Computed properties of Ag2CdSnO4 (P-3m1)

This crystal was modelled from Cu2ZnSnO4 (P-3m1; itself made from CuInO2 by substitution) by replacing Zn by Cd, then replacing Cu by Ag.

How was it computed?
Structure relaxed by LDA in the program Quantum ESPRESSO. Relaxed separately: the machine-learned potential SevenNet-0.

Computing times, on virtual CPUs of a shared server
Method | k-points | One run
LDA (Quantum ESPRESSO) | 11×11×3 | 84 s on 8 CPUs
SevenNet-0 | n/a | under 1 s on 1 CPU
One run is the wall time to compute the 8-atom cell from scratch, at fixed geometry with those k-points, plus any analysis of its bands, orbitals and charges, which differs between methods.

A machine-learned potential finds that this structure, once disturbed, distorts and gains at least 7 meV per atom. The density of states is a broadened average over interpolated bands, and can be 20% or more from the value at the Fermi level itself.

Where are the atoms?
Trigonal, P-3m1 (No. 164), with a = 3.285 Å, c = 12.501 Å
O 2d (1/3, 2/3, 0.0912), 2d (1/3, 2/3, 0.4187)
Ag 2d (1/3, 2/3, 0.2488)
Cd 1a (0, 0, 0)
Sn 1b (0, 0, 1/2)

What does the calculation predict?
Formation energy (eV/atom): LDA gives −0.862, SevenNet-0 gives −0.699
Volume per atom (Å³): LDA gives 14.61, SevenNet-0 gives 16.13
Bulk modulus (GPa): SevenNet-0 gives 81
Density of states at E_F (states/eV per atom): LDA gives 0.49

It has no band gap in LDA, and the states at the Fermi level are mainly O p.

What is known of its stability?
At 0 K, SevenNet-0 finds it unstable, with imaginary vibration in a supercell of 32 atoms (down to 271i cm⁻¹).